Relaxed structures: Ni4SiGe3

A uniaxial stress strained Ni4SiGe3 along [001]. Positive strain is tensile. Indices refer to the conventional cell of the ordered crystal (Pmn21). The atoms and the rest of the lattice relaxed, so that the only stress is the imposed one.

Ni4SiGe3 (Pmn21), relaxed in r2SCAN (VASP):
{"group": "Pmn2_1", "cell": {"a": 3.397, "b": 10.604, "c": 5.748}, "sites": [["Ge", "2a", 0, 0.03, 0.417], ["Ge", "2a", 0, 0.2806, 0.0867], ["Ge", "2a", 0, 0.5309, 0.4149], ["Ni", "2a", 0, 0.1262, 0.8014], ["Ni", "2a", 0, 0.3669, 0.6855], ["Ni", "2a", 0, 0.6246, 0.8163], ["Ni", "2a", 0, 0.8709, 0.6963], ["Si", "2a", 0, 0.7819, 0.0819]]}

Ni4SiGe3 (Pmn21), relaxed in PBEsol (VASP):
{"group": "Pmn2_1", "cell": {"a": 3.403, "b": 10.599, "c": 5.676}, "sites": [["Ge", "2a", 0, 0.0307, 0.4136], ["Ge", "2a", 0, 0.2815, 0.0898], ["Ge", "2a", 0, 0.5317, 0.4119], ["Ni", "2a", 0, 0.1253, 0.8048], ["Ni", "2a", 0, 0.3659, 0.6832], ["Ni", "2a", 0, 0.6235, 0.8189], ["Ni", "2a", 0, 0.87, 0.6926], ["Si", "2a", 0, 0.7824, 0.085]]}

Ni4SiGe3 (Pmn21), relaxed in LDA (CP2K):
{"group": "Pmn2_1", "cell": {"a": 3.379, "b": 10.411, "c": 5.625}, "sites": [["Ge", "2a", 0, 0.0302, 0.4135], ["Ge", "2a", 0, 0.2809, 0.0901], ["Ge", "2a", 0, 0.5313, 0.4111], ["Ni", "2a", 0, 0.1254, 0.8049], ["Ni", "2a", 0, 0.3666, 0.6831], ["Ni", "2a", 0, 0.6238, 0.8181], ["Ni", "2a", 0, 0.8704, 0.6932], ["Si", "2a", 0, 0.7819, 0.0861]]}

Ni4SiGe3 (Pmn21), -3% uniaxial strain along [001], relaxed in r2SCAN (VASP):
{"group": "Pmn2_1", "cell": {"a": 3.443, "b": 10.662, "c": 5.576}, "sites": [["Ge", "2a", 0, 0.0307, 0.4112], ["Ge", "2a", 0, 0.2816, 0.092], ["Ge", "2a", 0, 0.5316, 0.4104], ["Ni", "2a", 0, 0.1258, 0.8044], ["Ni", "2a", 0, 0.3663, 0.684], ["Ni", "2a", 0, 0.6238, 0.819], ["Ni", "2a", 0, 0.87, 0.6924], ["Si", "2a", 0, 0.7826, 0.0867]]}

Ni4SiGe3 (Pmn21), -3% uniaxial strain along [001], relaxed in PBEsol (VASP):
{"group": "Pmn2_1", "cell": {"a": 3.455, "b": 10.645, "c": 5.506}, "sites": [["Ge", "2a", 0, 0.0313, 0.4073], ["Ge", "2a", 0, 0.2823, 0.0958], ["Ge", "2a", 0, 0.5323, 0.4069], ["Ni", "2a", 0, 0.1247, 0.8073], ["Ni", "2a", 0, 0.3651, 0.6818], ["Ni", "2a", 0, 0.6226, 0.8214], ["Ni", "2a", 0, 0.869, 0.6892], ["Si", "2a", 0, 0.7831, 0.0903]]}

Ni4SiGe3 (Pmn21), -3% uniaxial strain along [001], relaxed in LDA (CP2K):
{"group": "Pmn2_1", "cell": {"a": 3.42, "b": 10.493, "c": 5.454}, "sites": [["Ge", "2a", 0, 0.0309, 0.4079], ["Ge", "2a", 0, 0.2819, 0.0953], ["Ge", "2a", 0, 0.532, 0.4068], ["Ni", "2a", 0, 0.125, 0.8076], ["Ni", "2a", 0, 0.3658, 0.6815], ["Ni", "2a", 0, 0.623, 0.8207], ["Ni", "2a", 0, 0.8694, 0.6895], ["Si", "2a", 0, 0.7828, 0.0906]]}

Ni4SiGe3 (Pmn21), -1.5% uniaxial strain along [001], relaxed in r2SCAN (VASP):
{"group": "Pmn2_1", "cell": {"a": 3.422, "b": 10.624, "c": 5.663}, "sites": [["Ge", "2a", 0, 0.0304, 0.4138], ["Ge", "2a", 0, 0.2811, 0.0893], ["Ge", "2a", 0, 0.5312, 0.4128], ["Ni", "2a", 0, 0.1259, 0.8029], ["Ni", "2a", 0, 0.3666, 0.6849], ["Ni", "2a", 0, 0.6242, 0.8178], ["Ni", "2a", 0, 0.8704, 0.6941], ["Si", "2a", 0, 0.7822, 0.0844]]}

Ni4SiGe3 (Pmn21), -1.5% uniaxial strain along [001], relaxed in PBEsol (VASP):
{"group": "Pmn2_1", "cell": {"a": 3.429, "b": 10.618, "c": 5.591}, "sites": [["Ge", "2a", 0, 0.0311, 0.4104], ["Ge", "2a", 0, 0.2819, 0.0928], ["Ge", "2a", 0, 0.532, 0.4094], ["Ni", "2a", 0, 0.125, 0.8061], ["Ni", "2a", 0, 0.3655, 0.6826], ["Ni", "2a", 0, 0.6231, 0.8202], ["Ni", "2a", 0, 0.8695, 0.6907], ["Si", "2a", 0, 0.7828, 0.0876]]}

Ni4SiGe3 (Pmn21), -1.5% uniaxial strain along [001], relaxed in LDA (CP2K):
{"group": "Pmn2_1", "cell": {"a": 3.398, "b": 10.459, "c": 5.538}, "sites": [["Ge", "2a", 0, 0.0307, 0.4109], ["Ge", "2a", 0, 0.2815, 0.0926], ["Ge", "2a", 0, 0.5317, 0.4091], ["Ni", "2a", 0, 0.1252, 0.8065], ["Ni", "2a", 0, 0.3662, 0.6821], ["Ni", "2a", 0, 0.6234, 0.8196], ["Ni", "2a", 0, 0.87, 0.691], ["Si", "2a", 0, 0.7824, 0.0882]]}

Ni4SiGe3 (Pmn21), +1.5% uniaxial strain along [001], relaxed in r2SCAN (VASP):
{"group": "Pmn2_1", "cell": {"a": 3.353, "b": 10.633, "c": 5.835}, "sites": [["Ge", "2a", 0, 0.0296, 0.4203], ["Ge", "2a", 0, 0.2801, 0.0833], ["Ge", "2a", 0, 0.5304, 0.418], ["Ni", "2a", 0, 0.1267, 0.8002], ["Ni", "2a", 0, 0.3672, 0.6862], ["Ni", "2a", 0, 0.6251, 0.8154], ["Ni", "2a", 0, 0.8714, 0.6976], ["Si", "2a", 0, 0.7815, 0.0789]]}

Ni4SiGe3 (Pmn21), +1.5% uniaxial strain along [001], relaxed in PBEsol (VASP):
{"group": "Pmn2_1", "cell": {"a": 3.356, "b": 10.636, "c": 5.762}, "sites": [["Ge", "2a", 0, 0.0302, 0.4176], ["Ge", "2a", 0, 0.281, 0.0861], ["Ge", "2a", 0, 0.5311, 0.4152], ["Ni", "2a", 0, 0.1258, 0.8037], ["Ni", "2a", 0, 0.3663, 0.6838], ["Ni", "2a", 0, 0.6242, 0.8178], ["Ni", "2a", 0, 0.8705, 0.6942], ["Si", "2a", 0, 0.7821, 0.0816]]}

Ni4SiGe3 (Pmn21), +1.5% uniaxial strain along [001], relaxed in LDA (CP2K):
{"group": "Pmn2_1", "cell": {"a": 3.367, "b": 10.357, "c": 5.707}, "sites": [["Ge", "2a", 0, 0.0297, 0.4158], ["Ge", "2a", 0, 0.2803, 0.0881], ["Ge", "2a", 0, 0.531, 0.4125], ["Ni", "2a", 0, 0.1256, 0.8031], ["Ni", "2a", 0, 0.3671, 0.684], ["Ni", "2a", 0, 0.6241, 0.8166], ["Ni", "2a", 0, 0.8709, 0.6955], ["Si", "2a", 0, 0.7815, 0.0844]]}

Ni4SiGe3 (Pmn21), +3% uniaxial strain along [001], relaxed in r2SCAN (VASP):
{"group": "Pmn2_1", "cell": {"a": 3.303, "b": 10.675, "c": 5.921}, "sites": [["Ge", "2a", 0, 0.0293, 0.4242], ["Ge", "2a", 0, 0.2797, 0.0801], ["Ge", "2a", 0, 0.53, 0.4207], ["Ni", "2a", 0, 0.1272, 0.7991], ["Ni", "2a", 0, 0.3675, 0.6865], ["Ni", "2a", 0, 0.6257, 0.8145], ["Ni", "2a", 0, 0.8718, 0.6991], ["Si", "2a", 0, 0.7812, 0.0759]]}

Ni4SiGe3 (Pmn21), +3% uniaxial strain along [001], relaxed in PBEsol (VASP):
{"group": "Pmn2_1", "cell": {"a": 3.298, "b": 10.699, "c": 5.847}, "sites": [["Ge", "2a", 0, 0.0298, 0.4218], ["Ge", "2a", 0, 0.2805, 0.0821], ["Ge", "2a", 0, 0.5304, 0.4186], ["Ni", "2a", 0, 0.1264, 0.8027], ["Ni", "2a", 0, 0.3666, 0.6844], ["Ni", "2a", 0, 0.625, 0.817], ["Ni", "2a", 0, 0.871, 0.6954], ["Si", "2a", 0, 0.7817, 0.078]]}

Ni4SiGe3 (Pmn21), +3% uniaxial strain along [001], relaxed in LDA (CP2K):
{"group": "Pmn2_1", "cell": {"a": 3.307, "b": 10.433, "c": 5.791}, "sites": [["Ge", "2a", 0, 0.0293, 0.4199], ["Ge", "2a", 0, 0.2798, 0.0844], ["Ge", "2a", 0, 0.5305, 0.4162], ["Ni", "2a", 0, 0.1264, 0.8024], ["Ni", "2a", 0, 0.3673, 0.6842], ["Ni", "2a", 0, 0.6248, 0.8161], ["Ni", "2a", 0, 0.8715, 0.6963], ["Si", "2a", 0, 0.7813, 0.0805]]}

Ni4SiGe3 (Pmn21), +3% uniaxial strain along [001], other dimensions held, relaxed in r2SCAN (VASP):
{"group": "Pmn2_1", "cell": {"a": 3.395, "b": 10.609, "c": 5.921}, "sites": [["Ge", "2a", 0, 0.0287, 0.4209], ["Ge", "2a", 0, 0.2791, 0.0833], ["Ge", "2a", 0, 0.5298, 0.4176], ["Ni", "2a", 0, 0.1271, 0.7971], ["Ni", "2a", 0, 0.3677, 0.6877], ["Ni", "2a", 0, 0.6255, 0.8131], ["Ni", "2a", 0, 0.872, 0.7014], ["Si", "2a", 0, 0.7805, 0.0789]]}

Ni4SiGe3 (Pmn21), +3% uniaxial strain along [001], other dimensions held, relaxed in PBEsol (VASP):
{"group": "Pmn2_1", "cell": {"a": 3.403, "b": 10.599, "c": 5.847}, "sites": [["Ge", "2a", 0, 0.0294, 0.4174], ["Ge", "2a", 0, 0.2799, 0.0865], ["Ge", "2a", 0, 0.5306, 0.4149], ["Ni", "2a", 0, 0.1263, 0.8008], ["Ni", "2a", 0, 0.3668, 0.6854], ["Ni", "2a", 0, 0.6246, 0.8159], ["Ni", "2a", 0, 0.8712, 0.6973], ["Si", "2a", 0, 0.7811, 0.0819]]}

Ni4SiGe3 (Pmn21), +3% uniaxial strain along [001], other dimensions held, relaxed in LDA (CP2K):
{"group": "Pmn2_1", "cell": {"a": 3.381, "b": 10.409, "c": 5.791}, "sites": [["Ge", "2a", 0, 0.0287, 0.4172], ["Ge", "2a", 0, 0.2792, 0.0871], ["Ge", "2a", 0, 0.5302, 0.4134], ["Ni", "2a", 0, 0.1263, 0.8008], ["Ni", "2a", 0, 0.3676, 0.685], ["Ni", "2a", 0, 0.6248, 0.8151], ["Ni", "2a", 0, 0.8716, 0.6981], ["Si", "2a", 0, 0.7805, 0.0834]]}
